Relaxed structures: SnF4

In SnF4, every Sn atom was replaced by Ti, Ge or Pb. Each began in the structure of SnF4, and the atoms and the lattice relaxed within its symmetry.

TiF4 (I4/mmm), unstable to distortion according to a learned potential, relaxed in PBE+D3(BJ) (our DFT code) (doubtful):
{"group": "I4/mmm", "cell": {"a": 3.913, "c": 8.456}, "sites": [["F", "4c", 0, 0.5, 0], ["F", "4e", 0, 0, 0.2112], ["Ti", "2a", 0, 0, 0]]}

TiF4 (I4/mmm), unstable to distortion according to a learned potential, relaxed in LDA (CP2K) (doubtful: it relaxed to a cell whose proportions differ from the given one's by over 8%):
{"group": "I4/mmm", "cell": {"a": 3.827, "c": 7.602}, "sites": [["F", "4c", 0, 0.5, 0], ["F", "4e", 0, 0, 0.2327], ["Ti", "2a", 0, 0, 0]]}

GeF4 (I4/mmm), unstable to distortion according to a learned potential, relaxed in PBE+D3(BJ) (our DFT code) (doubtful):
{"group": "I4/mmm", "cell": {"a": 3.834, "c": 9.023}, "sites": [["F", "4c", 0, 0.5, 0], ["F", "4e", 0, 0, 0.1898], ["Ge", "2a", 0, 0, 0]]}

PbF4 (I4/mmm), held on the lattice of SnF4, relaxed in PBE+D3(BJ) (our DFT code) (doubtful):
{"group": "I4/mmm", "cell": {"a": 4.139, "c": 8.159}, "sites": [["F", "4c", 0, 0.5, 0], ["F", "4e", 0, 0, 0.2456], ["Pb", "2a", 0, 0, 0]]}

PbF4 (I4/mmm), held on the lattice of SnF4, relaxed in LDA (CP2K):
{"group": "I4/mmm", "cell": {"a": 4.043, "c": 7.46}, "sites": [["F", "4c", 0, 0.5, 0], ["F", "4e", 0, 0, 0.2618], ["Pb", "2a", 0, 0, 0]]}
